Relaxed structures: Tl2Ba2CuO6

Biaxial strain was applied to Tl2Ba2CuO6 in the (100) plane. Positive strain is tensile. Indices refer to the conventional cell of the ordered crystal (I4/mmm). The atoms and the rest of the lattice relaxed, so that the only stress is the imposed one.

Tl2Ba2CuO6 (I4/mmm), unstable to distortion according to a learned potential, relaxed in LDA (SIESTA):
{"group": "I4/mmm", "cell": {"a": 3.781, "c": 23.274}, "sites": [["Ba", "4e", 0, 0, 0.0822], ["Cu", "2b", 0, 0, 0.5], ["O", "4c", 0, 0.5, 0], ["O", "4e", 0, 0, 0.2091], ["O", "4e", 0, 0, 0.3871], ["Tl", "4e", 0, 0, 0.2994]]}

Tl2Ba2CuO6 (I4/mmm), -1.5% biaxial strain in the (100) plane, relaxed in PBE (VASP):
{"group": "Immm", "cell": {"a": 3.845, "b": 3.952, "c": 23.444}, "sites": [["Ba", "4i", 0, 0, 0.0812], ["Cu", "2c", 0, 0, 0.5], ["O", "2b", 0, 0.5, 0.5], ["O", "2d", 0, 0.5, 0], ["O", "4i", 0, 0, 0.2101], ["O", "4i", 0, 0, 0.3845], ["Tl", "4i", 0, 0, 0.2983]]}

Tl2Ba2CuO6 (I4/mmm), -1.5% biaxial strain in the (100) plane, relaxed in LDA (SIESTA):
{"group": "Immm", "cell": {"a": 3.724, "b": 3.83, "c": 22.924}, "sites": [["Ba", "4i", 0, 0, 0.0826], ["Cu", "2c", 0, 0, 0.5], ["O", "2b", 0, 0.5, 0.5], ["O", "2d", 0, 0.5, 0], ["O", "4i", 0, 0, 0.2082], ["O", "4i", 0, 0, 0.3885], ["Tl", "4i", 0, 0, 0.2997]]}

Tl2Ba2CuO6 (I4/mmm), +1.5% biaxial strain in the (100) plane, relaxed in PBE (VASP):
{"group": "Immm", "cell": {"a": 3.862, "b": 3.962, "c": 24.158}, "sites": [["Ba", "4i", 0, 0, 0.0802], ["Cu", "2c", 0, 0, 0.5], ["O", "2b", 0, 0.5, 0.5], ["O", "2d", 0, 0.5, 0], ["O", "4i", 0, 0, 0.2121], ["O", "4i", 0, 0, 0.382], ["Tl", "4i", 0, 0, 0.2979]]}

Tl2Ba2CuO6 (I4/mmm), +3% biaxial strain in the (100) plane, relaxed in PBE (VASP):
{"group": "Immm", "cell": {"a": 3.826, "b": 4.021, "c": 24.515}, "sites": [["Ba", "4i", 0, 0, 0.0797], ["Cu", "2c", 0, 0, 0.5], ["O", "2b", 0, 0.5, 0.5], ["O", "2d", 0, 0.5, 0], ["O", "4i", 0, 0, 0.2131], ["O", "4i", 0, 0, 0.3808], ["Tl", "4i", 0, 0, 0.2977]]}

Tl2Ba2CuO6 (I4/mmm), +3% biaxial strain in the (100) plane, relaxed in LDA (SIESTA):
{"group": "Immm", "cell": {"a": 3.7, "b": 3.894, "c": 23.971}, "sites": [["Ba", "4i", 0, 0, 0.0813], ["Cu", "2c", 0, 0, 0.5], ["O", "2b", 0, 0.5, 0.5], ["O", "2d", 0, 0.5, 0], ["O", "4i", 0, 0, 0.211], ["O", "4i", 0, 0, 0.3844], ["Tl", "4i", 0, 0, 0.2989]]}

Tl2Ba2CuO6 (I4/mmm), +3% biaxial strain in the (100) plane, other dimensions held, relaxed in PBE (VASP):
{"group": "Immm", "cell": {"a": 3.904, "b": 4.021, "c": 24.515}, "sites": [["Ba", "4i", 0, 0, 0.0793], ["Cu", "2c", 0, 0, 0.5], ["O", "2b", 0, 0.5, 0.5], ["O", "2d", 0, 0.5, 0], ["O", "4i", 0, 0, 0.2133], ["O", "4i", 0, 0, 0.3805], ["Tl", "4i", 0, 0, 0.2976]]}

Tl2Ba2CuO6 (I4/mmm), +3% biaxial strain in the (100) plane, other dimensions held, relaxed in LDA (SIESTA):
{"group": "Immm", "cell": {"a": 3.781, "b": 3.894, "c": 23.971}, "sites": [["Ba", "4i", 0, 0, 0.0808], ["Cu", "2c", 0, 0, 0.5], ["O", "2b", 0, 0.5, 0.5], ["O", "2d", 0, 0.5, 0], ["O", "4i", 0, 0, 0.2112], ["O", "4i", 0, 0, 0.3842], ["Tl", "4i", 0, 0, 0.2987]]}
